Orthorhombic Ti2TaVMo2 from first principles

This crystal was built from TiTaMo (Imma; itself made from TaV2 by substitution) by making a 1 + 1 superlattice of Ta and V (001) planes.

We optimised the atoms and lattice with plane-wave PBEsol in VASP, keeping the symmetry. We then ran r2SCAN (Quantum ESPRESSO) on the result. For comparison we relaxed it with the machine-learned potential PET-OMAD-S.

Computing times, on virtual CPUs of a shared server
Method | k-points | One run
PBEsol (VASP) | 10×10×10 | not given
r2SCAN (Quantum ESPRESSO) | 10×10×10 | 13 min on 16 CPUs
PET-OMAD-S | n/a | under 1 s on 1 CPU
One run is the wall time to compute the 6-atom cell from scratch, at fixed geometry with those k-points, plus any analysis of its bands, orbitals and charges, which differs between methods.

The density of states is a broadened average over interpolated bands, and can be 20% or more from the value at the Fermi level itself.

Orthorhombic, Imm2 (No. 44), with a = 5.029 Å, b = 5.277 Å, c = 7.232 Å
Ti 4d (0, 1/4, 0.500)
Mo 4c (0.250, 0, 3/4)
V 2b (1/2, 0, 0.374)
Ta 2a (0, 0, 0.126)

At 0 K, PET-OMAD-S finds no imaginary vibration in a supercell of 48 atoms. In PBEsol it is unstable against its elements.

Property | Method and value
Formation energy (eV/atom) | PBEsol gives 0.098, PET-OMAD-S gives 0.114
Volume per atom (Å³) | PBEsol gives 15.99, PET-OMAD-S gives 15.96
Bulk modulus (GPa) | PET-OMAD-S gives 171
Density of states within 0.4 eV of E_F (states/eV per atom) | PBEsol gives 0.87, r2SCAN gives 0.80

It has no band gap in PBEsol.